Relaxed structures: MgZn2SSe2

Films of MgZn2SSe2 with (11-20) faces were cut to different thicknesses. Each has the bulk's composition, and bare surfaces. Indices refer to the conventional cell of the ordered crystal (P3m1). The in-plane lattice was held at the bulk's, and all atoms relaxed.

MgZn2SSe2 (P3m1), relaxed in HSE06 (VASP):
{"group": "P3m1", "cell": {"a": 4.016, "c": 9.886}, "sites": [["Mg", "1a", 0, 0, 0.3235], ["S", "1a", 0, 0, 0.0756], ["Se", "1b", "1/3", "2/3", 0.7547], ["Se", "1c", "2/3", "1/3", 0.4216], ["Zn", "1b", "1/3", "2/3", 0.004], ["Zn", "1c", "2/3", "1/3", 0.6706]]}

MgZn2SSe2 (P3m1), relaxed in PBEsol (GPAW):
{"group": "P3m1", "cell": {"a": 3.975, "c": 9.822}, "sites": [["Mg", "1a", 0, 0, 0.3224], ["S", "1a", 0, 0, 0.0729], ["Se", "1b", "1/3", "2/3", 0.7551], ["Se", "1c", "2/3", "1/3", 0.4245], ["Zn", "1b", "1/3", "2/3", 0.0033], ["Zn", "1c", "2/3", "1/3", 0.6719]]}

MgZn2SSe2 (P3m1), relaxed in r2SCAN (VASP):
{"group": "P3m1", "cell": {"a": 3.997, "c": 9.844}, "sites": [["Mg", "1a", 0, 0, 0.3235], ["S", "1a", 0, 0, 0.0748], ["Se", "1b", "1/3", "2/3", 0.7547], ["Se", "1c", "2/3", "1/3", 0.4225], ["Zn", "1b", "1/3", "2/3", 0.0034], ["Zn", "1c", "2/3", "1/3", 0.671]]}

The (11-20) surface of MgZn2SSe2 (P3m1), 4.0 Å film, relaxed in HSE06 (VASP):
12
Lattice="9.8847 0 0 0 6.9562 0 0 0 14.9889" pbc="T T F"
Se 5.634 1.267 6.154
Se 2.311 3.359 6.416
S 8.747 5.094 6.704
Zn 3.475 1.38 7.106
Zn 0.131 3.24 7.304
Mg 6.885 3.052 7.469
Mg 6.885 6.53 7.519
Zn 0.131 6.718 7.685
Zn 3.475 4.858 7.883
S 8.747 1.615 8.285
Se 2.311 6.837 8.573
Se 5.634 4.745 8.835

The (11-20) surface of MgZn2SSe2 (P3m1), 4.0 Å film, relaxed in PBEsol (GPAW):
12
Lattice="9.8243 0 0 0 6.8851 0 0 0 14.9889" pbc="T T F"
Se 5.585 1.274 6.13
Se 2.294 3.313 6.419
S 8.694 5.02 6.7
Zn 3.456 1.351 7.112
Zn 0.133 3.188 7.31
Mg 6.853 3.067 7.441
Mg 6.853 6.509 7.548
Zn 0.133 6.631 7.679
Zn 3.456 4.793 7.877
S 8.694 1.578 8.289
Se 2.294 6.755 8.57
Se 5.585 4.716 8.859

The (11-20) surface of MgZn2SSe2 (P3m1), 4.0 Å film, relaxed in r2SCAN (VASP):
12
Lattice="9.8427 0 0 0 6.9209 0 0 0 14.9889" pbc="T T F"
Se 5.606 1.276 6.145
Se 2.296 3.332 6.431
S 8.704 5.05 6.709
Zn 3.463 1.36 7.102
Zn 0.131 3.211 7.316
Mg 6.868 3.073 7.448
Mg 6.868 6.533 7.541
Zn 0.131 6.672 7.673
Zn 3.463 4.82 7.887
S 8.704 1.589 8.28
Se 2.296 6.793 8.558
Se 5.606 4.737 8.844

The (11-20) surface of MgZn2SSe2 (P3m1), 6.0 Å film, relaxed in HSE06 (VASP):
18
Lattice="9.8847 0 0 0 6.9562 0 0 0 16.9778" pbc="T T F"
Se 5.728 1.187 6.24
Se 2.406 3.47 6.339
S 9.093 5.697 6.512
Mg 6.735 5.916 6.714
Zn 3.427 1.366 6.855
Zn 0.105 3.65 6.952
Mg 6.548 2.157 8.489
S 9.031 2.168 8.489
Zn 3.124 4.475 8.489
Se 5.612 4.528 8.489
Zn 9.756 6.806 8.489
Se 2.374 6.856 8.489
Zn 0.105 3.65 10.026
Zn 3.427 1.366 10.122
Mg 6.735 5.916 10.264
S 9.093 5.697 10.466
Se 2.406 3.47 10.638
Se 5.728 1.187 10.737

The (11-20) surface of MgZn2SSe2 (P3m1), 6.0 Å film, relaxed in PBEsol (GPAW):
18
Lattice="9.8243 0 0 0 6.8851 0 0 0 16.9778" pbc="T T F"
Se 5.677 1.198 6.22
Se 2.394 3.433 6.347
S 9.066 5.645 6.518
Mg 6.696 5.856 6.72
Zn 3.412 1.353 6.904
Zn 0.123 3.621 7.002
Mg 6.494 2.121 8.489
S 8.981 2.131 8.489
Zn 3.082 4.406 8.489
Se 5.544 4.483 8.489
Zn 9.691 6.73 8.489
Se 2.348 6.768 8.489
Zn 0.123 3.621 9.975
Zn 3.412 1.353 10.074
Mg 6.696 5.856 10.257
S 9.066 5.645 10.46
Se 2.394 3.433 10.631
Se 5.677 1.198 10.758

The (11-20) surface of MgZn2SSe2 (P3m1), 6.0 Å film, relaxed in r2SCAN (VASP):
18
Lattice="9.8427 0 0 0 6.9209 0 0 0 16.9778" pbc="T T F"
Se 5.695 1.179 6.238
Se 2.397 3.445 6.346
S 9.062 5.68 6.518
Mg 6.7 5.871 6.707
Zn 3.419 1.359 6.887
Zn 0.114 3.653 6.975
Mg 6.518 2.135 8.489
S 8.997 2.166 8.489
Zn 3.108 4.439 8.489
Se 5.58 4.498 8.489
Se 2.358 6.81 8.489
Zn 9.708 6.786 8.489
Zn 0.114 3.653 10.003
Zn 3.419 1.359 10.091
Mg 6.7 5.871 10.271
S 9.062 5.68 10.46
Se 2.397 3.445 10.631
Se 5.695 1.179 10.739

The (11-20) surface of MgZn2SSe2 (P3m1), 8.0 Å film, relaxed in HSE06 (VASP):
24
Lattice="9.8847 0 0 0 6.9562 0 0 0 18.9666" pbc="T T F"
Se 5.701 1.18 6.138
Se 2.406 3.471 6.308
S 9.104 5.695 6.525
Mg 6.758 5.976 6.792
Zn 3.445 1.398 6.916
Zn 0.151 3.684 7.077
Mg 6.593 2.216 8.283
Zn 3.197 4.543 8.351
Zn 9.793 6.876 8.393
Se 5.664 4.563 8.539
Se 2.389 6.887 8.523
S 9.05 2.204 8.551
Se 5.664 1.085 10.427
Se 2.389 3.409 10.443
S 9.05 5.682 10.416
Zn 3.197 1.065 10.615
Zn 9.793 3.397 10.574
Mg 6.593 5.694 10.684
Zn 0.151 0.206 11.889
Zn 3.445 4.876 12.051
Mg 6.758 2.498 12.174
S 9.104 2.217 12.441
Se 2.406 6.949 12.659
Se 5.701 4.658 12.829

The (11-20) surface of MgZn2SSe2 (P3m1), 8.0 Å film, relaxed in PBEsol (GPAW):
24
Lattice="9.8243 0 0 0 6.8851 0 0 0 18.9666" pbc="T T F"
Se 5.647 1.184 6.115
Se 2.397 3.438 6.326
S 9.077 5.638 6.549
Mg 6.72 5.922 6.817
Zn 3.435 1.39 6.966
Zn 0.173 3.65 7.132
Mg 6.549 2.194 8.27
Zn 3.157 4.484 8.368
Zn 9.731 6.794 8.42
Se 2.366 6.809 8.534
S 9.007 2.17 8.565
Se 5.599 4.523 8.56
Se 5.599 1.081 10.407
Se 2.366 3.366 10.432
S 9.007 5.613 10.402
Zn 9.731 3.351 10.547
Zn 3.157 1.042 10.599
Mg 6.549 5.637 10.697
Zn 0.173 0.208 11.834
Zn 3.435 4.833 12
Mg 6.72 2.479 12.15
S 9.077 2.196 12.418
Se 2.397 6.88 12.641
Se 5.647 4.627 12.852

The (11-20) surface of MgZn2SSe2 (P3m1), 8.0 Å film, relaxed in r2SCAN (VASP):
24
Lattice="9.8427 0 0 0 6.9209 0 0 0 18.9666" pbc="T T F"
Se 5.667 1.183 6.138
Se 2.398 3.461 6.322
S 9.075 5.66 6.542
Mg 6.726 5.944 6.785
Zn 3.434 1.406 6.939
Zn 0.166 3.667 7.112
Mg 6.563 2.208 8.286
Zn 3.173 4.509 8.372
Zn 9.75 6.827 8.408
Se 5.629 4.547 8.54
Se 2.376 6.85 8.52
S 9.019 2.183 8.556
Se 5.629 1.087 10.427
Se 2.376 3.389 10.447
S 9.019 5.643 10.411
Zn 3.173 1.049 10.595
Zn 9.75 3.367 10.559
Mg 6.563 5.669 10.681
Zn 0.166 0.207 11.855
Zn 3.434 4.866 12.027
Mg 6.726 2.483 12.182
S 9.075 2.2 12.425
Se 2.398 0.001 12.645
Se 5.667 4.644 12.829
